Relaxed structures: Rb2AuH5

In Rb2AuH5, every Au atom was replaced by Ga, Y or In. Each began in the structure of Rb2AuH5, and the atoms and the lattice relaxed within its symmetry.

Rb2AuH5 (I4mm), relaxed in PBEsol (our DFT code):
{"group": "I4mm", "cell": {"a": 5.907, "c": 8.84}, "sites": [["Au", "2a", 0, 0, 0.2381], ["H", "2a", 0, 0, 0.0245], ["H", "8c", 0.1956, 0.1956, 0.2566], ["Rb", "4b", 0, 0.5, 0.0001]]}

Rb2AuH5 (I4mm), relaxed in HISS (our DFT code):
{"group": "I4mm", "cell": {"a": 5.969, "c": 8.939}, "sites": [["Au", "2a", 0, 0, 0.2398], ["H", "2a", 0, 0, 0.0242], ["H", "8c", 0.192, 0.192, 0.2568], ["Rb", "4b", 0, 0.5, 0.4991]]}

Rb2AuH5 (I4mm), relaxed in WC (SIESTA):
{"group": "I4mm", "cell": {"a": 5.901, "c": 8.85}, "sites": [["Au", "2a", 0, 0, 0.238], ["H", "2a", 0, 0, 0.0224], ["H", "8c", 0.1961, 0.1961, 0.2572], ["Rb", "4b", 0, 0.5, 0.0001]]}

Rb2GaH5 (I4mm), unstable to distortion according to a learned potential, relaxed in r2SCAN (our DFT code):
{"group": "I4mm", "cell": {"a": 6.139, "c": 7.733}, "sites": [["Ga", "2a", 0, 0, 0.218], ["H", "2a", 0, 0, 0.0107], ["H", "8c", 0.1941, 0.1941, 0.2652], ["Rb", "4b", 0, 0.5, 0.5]]}

Rb2GaH5 (I4mm), unstable to distortion according to a learned potential, relaxed in HISS (our DFT code):
{"group": "I4mm", "cell": {"a": 6.133, "c": 7.741}, "sites": [["Ga", "2a", 0, 0, 0.2176], ["H", "2a", 0, 0, 0.011], ["H", "8c", 0.1938, 0.1938, 0.2659], ["Rb", "4b", 0, 0.5, 0.4986]]}

Rb2GaH5 (I4mm), unstable to distortion according to a learned potential, relaxed in HSE06 (our DFT code):
{"group": "I4mm", "cell": {"a": 6.173, "c": 7.813}, "sites": [["Ga", "2a", 0, 0, 0.2182], ["H", "2a", 0, 0, 0.0118], ["H", "8c", 0.1941, 0.1941, 0.2658], ["Rb", "4b", 0, 0.5, 0.4982]]}

Rb2GaH5 (I4mm), unstable to distortion according to a learned potential, relaxed in WC (SIESTA):
{"group": "I4mm", "cell": {"a": 6.049, "c": 7.624}, "sites": [["Ga", "2a", 0, 0, 0.2187], ["H", "2a", 0, 0, 0.0053], ["H", "8c", 0.1996, 0.1996, 0.2659], ["Rb", "4b", 0, 0.5, 0.0008]]}

Rb2YH5 (I4mm), unstable to distortion according to a learned potential, relaxed in r2SCAN (our DFT code) (doubtful: it relaxed to a cell whose proportions differ from the given one's by over 8%):
{"group": "I4mm", "cell": {"a": 6.962, "c": 9.577}, "sites": [["H", "2a", 0, 0, 0.0059], ["H", "8c", 0.2021, 0.2021, 0.2952], ["Rb", "4b", 0, 0.5, 0.4402], ["Y", "2a", 0, 0, 0.2221]]}

Rb2YH5 (I4mm), unstable to distortion according to a learned potential, relaxed in HISS (our DFT code):
{"group": "I4mm", "cell": {"a": 6.993, "c": 10.926}, "sites": [["H", "2a", 0, 0, 0.038], ["H", "8c", 0.1978, 0.1978, 0.3], ["Rb", "4b", 0, 0.5, 0.4107], ["Y", "2a", 0, 0, 0.2299]]}

Rb2YH5 (I4mm), unstable to distortion according to a learned potential, relaxed in HSE06 (our DFT code):
{"group": "I4mm", "cell": {"a": 7.005, "c": 10.975}, "sites": [["H", "2a", 0, 0, 0.0378], ["H", "8c", 0.1974, 0.1974, 0.3], ["Rb", "4b", 0, 0.5, 0.4113], ["Y", "2a", 0, 0, 0.2292]]}

Rb2YH5 (I4mm), unstable to distortion according to a learned potential, relaxed in WC (SIESTA):
{"group": "I4mm", "cell": {"a": 6.824, "c": 10.61}, "sites": [["H", "2a", 0, 0, 0.0266], ["H", "8c", 0.2005, 0.2005, 0.2996], ["Rb", "4b", 0, 0.5, 0.42], ["Y", "2a", 0, 0, 0.2245]]}

Rb2InH5 (I4mm), unstable to distortion according to a learned potential, relaxed in r2SCAN (our DFT code):
{"group": "I4mm", "cell": {"a": 6.409, "c": 7.924}, "sites": [["H", "2a", 0, 0, 0.9937], ["H", "8c", 0.2052, 0.2052, 0.271], ["In", "2a", 0, 0, 0.2187], ["Rb", "4b", 0, 0.5, 0.4965]]}

Rb2InH5 (I4mm), unstable to distortion according to a learned potential, relaxed in HISS (our DFT code):
{"group": "I4mm", "cell": {"a": 6.406, "c": 7.951}, "sites": [["H", "2a", 0, 0, 0.9957], ["H", "8c", 0.2038, 0.2038, 0.2723], ["In", "2a", 0, 0, 0.2186], ["Rb", "4b", 0, 0.5, 0.4929]]}

Rb2InH5 (I4mm), unstable to distortion according to a learned potential, relaxed in HSE06 (our DFT code):
{"group": "I4mm", "cell": {"a": 6.442, "c": 8.029}, "sites": [["H", "2a", 0, 0, 0.997], ["H", "8c", 0.2042, 0.2042, 0.2723], ["In", "2a", 0, 0, 0.2192], ["Rb", "4b", 0, 0.5, 0.4921]]}

Rb2InH5 (I4mm), unstable to distortion according to a learned potential, relaxed in WC (SIESTA):
{"group": "I4mm", "cell": {"a": 6.317, "c": 7.846}, "sites": [["H", "2a", 0, 0, 0.9903], ["H", "8c", 0.2097, 0.2097, 0.2718], ["In", "2a", 0, 0, 0.2194], ["Rb", "4b", 0, 0.5, 0.4963]]}

Rb2GaH5 (I4mm), held on the lattice of Rb2AuH5, relaxed in PBEsol (our DFT code):
{"group": "I4mm", "cell": {"a": 5.907, "c": 8.84}, "sites": [["Ga", "2a", 0, 0, 0.2233], ["H", "2a", 0, 0, 0.0394], ["H", "8c", 0.203, 0.203, 0.2648], ["Rb", "4b", 0, 0.5, 0.4838]]}

Rb2GaH5 (I4mm), held on the lattice of Rb2AuH5, relaxed in r2SCAN (our DFT code):
{"group": "I4mm", "cell": {"a": 5.954, "c": 8.931}, "sites": [["Ga", "2a", 0, 0, 0.2224], ["H", "2a", 0, 0, 0.0414], ["H", "8c", 0.2006, 0.2006, 0.2632], ["Rb", "4b", 0, 0.5, 0.4864]]}

Rb2GaH5 (I4mm), held on the lattice of Rb2AuH5, relaxed in HISS (our DFT code):
{"group": "I4mm", "cell": {"a": 5.968, "c": 8.94}, "sites": [["Ga", "2a", 0, 0, 0.2233], ["H", "2a", 0, 0, 0.0428], ["H", "8c", 0.1992, 0.1992, 0.2658], ["Rb", "4b", 0, 0.5, 0.48]]}

Rb2GaH5 (I4mm), held on the lattice of Rb2AuH5, relaxed in HSE06 (our DFT code):
{"group": "I4mm", "cell": {"a": 5.998, "c": 9.003}, "sites": [["Ga", "2a", 0, 0, 0.2238], ["H", "2a", 0, 0, 0.0432], ["H", "8c", 0.1998, 0.1998, 0.2659], ["Rb", "4b", 0, 0.5, 0.4793]]}

Rb2GaH5 (I4mm), held on the lattice of Rb2AuH5, relaxed in WC (SIESTA):
{"group": "I4mm", "cell": {"a": 5.901, "c": 8.849}, "sites": [["Ga", "2a", 0, 0, 0.2238], ["H", "2a", 0, 0, 0.0384], ["H", "8c", 0.2053, 0.2053, 0.265], ["Rb", "4b", 0, 0.5, 0.4837]]}
